Ti4MoAl (P4/mmm)

This crystal was built from V4MoAl (P4/mmm) by replacing V by Ti.

r2SCAN: meta-GGA DFT (our DFT code), gave the structure
HSE06: hybrid DFT (our DFT code), relaxed for itself

Computing times, on virtual CPUs of a shared AMD EPYC server
Method | k-points | One run
r2SCAN (our DFT code) | 12×12×4 | 37 s on 1 CPU
r2SCAN+rVV10 (VASP) | 12×12×4 | not given
OFR2 (VASP) | 12×12×4 | not given
HSE06 (our DFT code) | 10×10×3 | 26 s on 4 CPUs
HISS (our DFT code) | 10×10×3 | 40 s on 4 CPUs
One run is the wall time to compute the 6-atom cell from scratch, at fixed geometry with those k-points, plus any analysis of its bands, orbitals and charges, which differs between methods.

The plasma energy is the unscreened one, from the bands' slopes on the Fermi surface, which was sampled on a fine grid of its own, and not on the k-mesh. It is not the plasmon's energy, which is shifted by transitions between bands. Among metals that have been measured, Drude fits to optical data mostly come within 10% of such values for simple and noble metals. They are up to about 40% lower for transition metals and their compounds, and lower still for strongly correlated ones. The mean over directions is a root mean square, and can be far from the value in any one direction: here the values in the basal plane and along c differ by a factor of up to 2.8. The product ρλ of resistivity and mean free path follows from the Fermi surface alone, which was sampled on a fine grid of its own, and not on the k-mesh. It assumes one mean free path λ for all electrons, and gives neither ρ nor λ by itself. The smaller it is, the less resistivity a thin film's or wire's surfaces add. As a guide to real films it is rough: among metals that have been measured, fits to resistivity against thickness match it for some, and are larger for most, at times tenfold. The mean over directions is a harmonic one, and can be far from the value in any one direction: here the values in the basal plane and along c differ by a factor of up to 6.6. HSE06 tends to make a metal's bands too wide and its moments too large, so a GGA is often nearer to measurement.

data_Ti4MoAl
_symmetry_space_group_name_H-M 'P4/mmm'
_symmetry_Int_Tables_number 123
_cell_length_a 3.187
_cell_length_b 3.187
_cell_length_c 9.667
_cell_angle_alpha 90
_cell_angle_beta 90
_cell_angle_gamma 90
loop_
_atom_site_label
_atom_site_fract_x
_atom_site_fract_y
_atom_site_fract_z
Al1 0.5 0.5 0.5
Ti1 0 0 0.329
Ti2 0.5 0.5 0.1541
Mo1 0 0 0

Property | r2SCAN | HSE06
Formation energy (eV/atom) | −0.167 | −0.135
Volume per atom (Å³) | 16.36 | 16.26
Drude plasma energy (mean over directions), in eV | 4.46 | n/a
Resistivity times mean free path, ρλ (mean over directions), in 10⁻¹⁶ Ω m² | 8.20 | n/a

It has no band gap in r2SCAN, and the states at the Fermi level are mainly Ti d. It has none in HSE06 or HISS either.

At 0 K, PBEsol in our DFT code finds it unstable against strain.